Relaxed structures: AgAsSe2

In AgAsSe2, every Ag atom was replaced by Li, Na or Hg. Each began in the structure of AgAsSe2, and the atoms and the lattice relaxed within its symmetry.

AgAsSe2 (R-3m), unstable to distortion according to a learned potential, relaxed in PBEsol+D3(BJ) (GPAW):
{"group": "R-3m", "cell": {"a": 3.827, "c": 18.702}, "sites": [["Ag", "3b", 0, 0, 0.5], ["As", "3a", 0, 0, 0], ["Se", "6c", 0, 0, 0.252]]}

AgAsSe2 (R-3m), unstable to distortion according to a learned potential, relaxed in r2SCAN+rVV10 (VASP):
{"group": "R-3m", "cell": {"a": 3.879, "c": 19.452}, "sites": [["Ag", "3b", 0, 0, 0.5], ["As", "3a", 0, 0, 0], ["Se", "6c", 0, 0, 0.2539]]}

AgAsSe2 (R-3m), unstable to distortion according to a learned potential, relaxed in PBE (CP2K):
{"group": "R-3m", "cell": {"a": 3.929, "c": 19.713}, "sites": [["Ag", "3b", 0, 0, 0.5], ["As", "3a", 0, 0, 0], ["Se", "6c", 0, 0, 0.2542]]}

LiAsSe2 (R-3m), unstable to distortion according to a learned potential, relaxed in PBEsol (our DFT code):
{"group": "R-3m", "cell": {"a": 3.806, "c": 19.039}, "sites": [["As", "3a", 0, 0, 0], ["Li", "3b", 0, 0, 0.5], ["Se", "6c", 0, 0, 0.2524]]}

LiAsSe2 (R-3m), unstable to distortion according to a learned potential, relaxed in PBEsol+D3(BJ) (GPAW):
{"group": "R-3m", "cell": {"a": 3.758, "c": 18.612}, "sites": [["As", "3a", 0, 0, 0], ["Li", "3b", 0, 0, 0.5], ["Se", "6c", 0, 0, 0.2506]]}

LiAsSe2 (R-3m), unstable to distortion according to a learned potential, relaxed in r2SCAN+rVV10 (VASP):
{"group": "R-3m", "cell": {"a": 3.824, "c": 19.132}, "sites": [["As", "3a", 0, 0, 0], ["Li", "3b", 0, 0, 0.5], ["Se", "6c", 0, 0, 0.2522]]}

LiAsSe2 (R-3m), unstable to distortion according to a learned potential, relaxed in PBE (CP2K):
{"group": "R-3m", "cell": {"a": 3.876, "c": 19.414}, "sites": [["As", "3a", 0, 0, 0], ["Li", "3b", 0, 0, 0.5], ["Se", "6c", 0, 0, 0.2529]]}

NaAsSe2 (R-3m), relaxed in PBEsol+D3(BJ) (GPAW):
{"group": "R-3m", "cell": {"a": 3.827, "c": 20.379}, "sites": [["As", "3a", 0, 0, 0], ["Na", "3b", 0, 0, 0.5], ["Se", "6c", 0, 0, 0.2597]]}

NaAsSe2 (R-3m), relaxed in r2SCAN+rVV10 (VASP):
{"group": "R-3m", "cell": {"a": 3.896, "c": 20.702}, "sites": [["As", "3a", 0, 0, 0], ["Na", "3b", 0, 0, 0.5], ["Se", "6c", 0, 0, 0.26]]}

NaAsSe2 (R-3m), relaxed in PBE (CP2K):
{"group": "R-3m", "cell": {"a": 3.96, "c": 21.142}, "sites": [["As", "3a", 0, 0, 0], ["Na", "3b", 0, 0, 0.5], ["Se", "6c", 0, 0, 0.2616]]}

HgAsSe2 (R-3m), unstable to distortion according to a learned potential, relaxed in r2SCAN (our DFT code):
{"group": "R-3m", "cell": {"a": 3.966, "c": 20.375}, "sites": [["As", "3a", 0, 0, 0], ["Hg", "3b", 0, 0, 0.5], ["Se", "6c", 0, 0, 0.2588]]}

HgAsSe2 (R-3m), unstable to distortion according to a learned potential, relaxed in PBEsol (our DFT code):
{"group": "R-3m", "cell": {"a": 3.941, "c": 19.875}, "sites": [["As", "3a", 0, 0, 0], ["Hg", "3b", 0, 0, 0.5], ["Se", "6c", 0, 0, 0.2577]]}

HgAsSe2 (R-3m), unstable to distortion according to a learned potential, relaxed in PBEsol+D3(BJ) (GPAW):
{"group": "R-3m", "cell": {"a": 3.905, "c": 19.527}, "sites": [["As", "3a", 0, 0, 0], ["Hg", "3b", 0, 0, 0.5], ["Se", "6c", 0, 0, 0.2571]]}

HgAsSe2 (R-3m), unstable to distortion according to a learned potential, relaxed in r2SCAN+rVV10 (VASP):
{"group": "R-3m", "cell": {"a": 3.951, "c": 20.277}, "sites": [["As", "3a", 0, 0, 0], ["Hg", "3b", 0, 0, 0.5], ["Se", "6c", 0, 0, 0.2586]]}

HgAsSe2 (R-3m), unstable to distortion according to a learned potential, relaxed in PBE (CP2K):
{"group": "R-3m", "cell": {"a": 4.001, "c": 20.698}, "sites": [["As", "3a", 0, 0, 0], ["Hg", "3b", 0, 0, 0.5], ["Se", "6c", 0, 0, 0.2596]]}

NaAsSe2 (R-3m), held on the lattice of AgAsSe2, relaxed in r2SCAN (our DFT code):
{"group": "R-3m", "cell": {"a": 3.893, "c": 19.599}, "sites": [["As", "3a", 0, 0, 0], ["Na", "3b", 0, 0, 0.5], ["Se", "6c", 0, 0, 0.2579]]}

NaAsSe2 (R-3m), held on the lattice of AgAsSe2, relaxed in PBEsol (our DFT code):
{"group": "R-3m", "cell": {"a": 3.867, "c": 19.043}, "sites": [["As", "3a", 0, 0, 0], ["Na", "3b", 0, 0, 0.5], ["Se", "6c", 0, 0, 0.2574]]}

NaAsSe2 (R-3m), held on the lattice of AgAsSe2, relaxed in PBEsol+D3(BJ) (GPAW):
{"group": "R-3m", "cell": {"a": 3.827, "c": 18.702}, "sites": [["As", "3a", 0, 0, 0], ["Na", "3b", 0, 0, 0.5], ["Se", "6c", 0, 0, 0.2563]]}

NaAsSe2 (R-3m), held on the lattice of AgAsSe2, relaxed in r2SCAN+rVV10 (VASP):
{"group": "R-3m", "cell": {"a": 3.879, "c": 19.454}, "sites": [["As", "3a", 0, 0, 0], ["Na", "3b", 0, 0, 0.5], ["Se", "6c", 0, 0, 0.2573]]}

NaAsSe2 (R-3m), held on the lattice of AgAsSe2, relaxed in PBE (CP2K):
{"group": "R-3m", "cell": {"a": 3.929, "c": 19.712}, "sites": [["As", "3a", 0, 0, 0], ["Na", "3b", 0, 0, 0.5], ["Se", "6c", 0, 0, 0.2583]]}
